Relaxed structures: AgZnAsO4

In AgZnAsO4, every Zn atom was replaced by Ca, Cd or Hg. Each began in the structure of AgZnAsO4, and the atoms and the lattice relaxed within its symmetry.

AgCaAsO4 (I-4), relaxed in PBEsol (Quantum ESPRESSO):
{"group": "I-4", "cell": {"a": 4.842, "c": 10.268}, "sites": [["Ag", "2a", 0, 0, 0], ["As", "2b", 0, 0, 0.5], ["Ca", "2d", 0, 0.5, 0.75], ["O", "8g", 0.1802, 0.2185, 0.6015]]}

AgCaAsO4 (I-4), relaxed in r2SCAN (VASP):
{"group": "I-4", "cell": {"a": 4.882, "c": 10.28}, "sites": [["Ag", "2a", 0, 0, 0], ["As", "2b", 0, 0, 0.5], ["Ca", "2d", 0, 0.5, 0.75], ["O", "8g", 0.1745, 0.2169, 0.5994]]}

AgCdAsO4 (I-4), relaxed in PBEsol (Quantum ESPRESSO) (doubtful: two programs disagree under PBEsol):
{"group": "I-4", "cell": {"a": 4.923, "c": 9.443}, "sites": [["Ag", "2a", 0, 0, 0], ["As", "2b", 0, 0, 0.5], ["Cd", "2d", 0, 0.5, 0.75], ["O", "8g", 0.1903, 0.2116, 0.6068]]}

AgCdAsO4 (I-4), relaxed in r2SCAN (VASP) (doubtful: two programs disagree under PBEsol):
{"group": "I-4", "cell": {"a": 4.963, "c": 9.46}, "sites": [["Ag", "2a", 0, 0, 0], ["As", "2b", 0, 0, 0.5], ["Cd", "2d", 0, 0.5, 0.75], ["O", "8g", 0.1824, 0.2114, 0.6046]]}

AgHgAsO4 (I-4), unstable to distortion according to a learned potential, relaxed in PBEsol (Quantum ESPRESSO) (doubtful: two programs disagree under PBEsol):
{"group": "I-4", "cell": {"a": 4.94, "c": 9.628}, "sites": [["Ag", "2a", 0, 0, 0], ["As", "2b", 0, 0, 0.5], ["Hg", "2d", 0, 0.5, 0.75], ["O", "8g", 0.197, 0.2073, 0.6039]]}

AgHgAsO4 (I-4), unstable to distortion according to a learned potential, relaxed in r2SCAN (VASP) (doubtful: two programs disagree under PBEsol):
{"group": "I-4", "cell": {"a": 4.98, "c": 9.568}, "sites": [["Ag", "2a", 0, 0, 0], ["As", "2b", 0, 0, 0.5], ["Hg", "2d", 0, 0.5, 0.75], ["O", "8g", 0.1917, 0.2043, 0.6027]]}

AgCdAsO4 (I-4), held on the lattice of AgZnAsO4, relaxed in HSE06 (VASP) (doubtful: two programs disagree under PBEsol):
{"group": "I-4", "cell": {"a": 5.046, "c": 8.369}, "sites": [["Ag", "2a", 0, 0, 0], ["As", "2b", 0, 0, 0.5], ["Cd", "2d", 0, 0.5, 0.75], ["O", "8g", 0.1945, 0.8032, 0.386]]}

AgCdAsO4 (I-4), held on the lattice of AgZnAsO4, relaxed in PBEsol (Quantum ESPRESSO) (doubtful: two programs disagree under PBEsol):
{"group": "I-4", "cell": {"a": 4.998, "c": 8.149}, "sites": [["Ag", "2a", 0, 0, 0], ["As", "2b", 0, 0, 0.5], ["Cd", "2d", 0, 0.5, 0.75], ["O", "8g", 0.1878, 0.787, 0.3798]]}

AgCdAsO4 (I-4), held on the lattice of AgZnAsO4, relaxed in r2SCAN (VASP) (doubtful: two programs disagree under PBEsol):
{"group": "I-4", "cell": {"a": 5.055, "c": 8.017}, "sites": [["Ag", "2a", 0, 0, 0], ["As", "2b", 0, 0, 0.5], ["Cd", "2d", 0, 0.5, 0.75], ["O", "8g", 0.1858, 0.793, 0.3806]]}
